Relaxed structures: KAs4O6Br

One point defect at a time was put into KAs4O6Br: As vacancy; Br interstitial. The perfect cell has 36 atoms. Its lattice was held, and the atoms relaxed.

A neutral As vacancy in KAs4O6Br (P6/mmm), 36-atom cell, spin-polarized, relaxed in r2SCAN:
35
Lattice="0 0 9.0304 0 9.1231 0 -7.9009 -4.5616 0" pbc="T T T"
O -6.322 -2.161 1.249
O -1.383 1.995 1.191
O -0.241 4.779 1.186
O -6.479 2.204 1.802
O -3.938 2.444 1.796
O -5.414 4.523 1.818
O -3.038 -0.058 1.926
O -3.702 6.559 1.935
O -1.198 7.238 1.917
As -2.477 1.59 2.349
As -0.053 5.929 2.345
As -5.401 -2.911 2.383
As -5.275 3.049 2.842
As -2.64 -1.501 2.929
Br -7.856 -4.528 4.609
Br -5.307 -0.026 4.604
Br -2.603 4.511 4.582
As -7.891 -1.534 6.259
As -2.648 1.476 6.401
As -5.259 3.028 6.444
As -5.221 6.066 6.403
As -0.007 6.105 6.4
As -2.626 7.59 6.506
O -6.59 -2.291 7.266
O -7.887 -0.026 7.26
O -1.301 2.282 7.261
O -2.603 0.001 7.449
O -6.58 2.261 7.403
O -3.933 2.268 7.403
O -5.262 4.556 7.405
O -1.307 6.804 7.447
O -3.963 -2.283 7.451
K -7.764 -4.387 8.996
K -5.484 0.023 8.996
K -2.56 4.365 8.977

A neutral Br interstitial in KAs4O6Br (P6/mmm), 36-atom cell, spin-polarized, relaxed in r2SCAN:
{"group": "P-1", "cell": {"a": 9.03, "b": 9.123, "c": 9.123, "alpha": 120.0, "beta": 90.0, "gamma": 90.0}, "sites": [["As", "2i", 0.2173, 0.4916, 0.6376], ["As", "2i", 0.2177, 0.1547, 0.6384], ["As", "2i", 0.219, 0.8258, 0.9748], ["As", "2i", 0.2201, 0.158, 0.9744], ["As", "2i", 0.2222, 0.8238, 0.3065], ["As", "2i", 0.2228, 0.491, 0.3064], ["Br", "2i", 0.0037, 0.1649, 0.3302], ["Br", "2i", 0.1406, 0.4862, 0.9596], ["K", "1e", 0.5, 0.5, 0], ["K", "2i", 0.4988, 0.1656, 0.3316], ["O", "2i", 0.3239, 0.3207, 0.633], ["O", "2i", 0.3256, 0.6619, 0.8029], ["O", "2i", 0.326, 0.9919, 0.9752], ["O", "2i", 0.3271, 0.1498, 0.8031], ["O", "2i", 0.3271, 0.9903, 0.473], ["O", "2i", 0.3276, 0.4908, 0.4727], ["O", "2i", 0.3297, 0.8297, 0.1429], ["O", "2i", 0.3305, 0.3219, 0.1426], ["O", "2i", 0.3311, 0.6602, 0.3119]]}
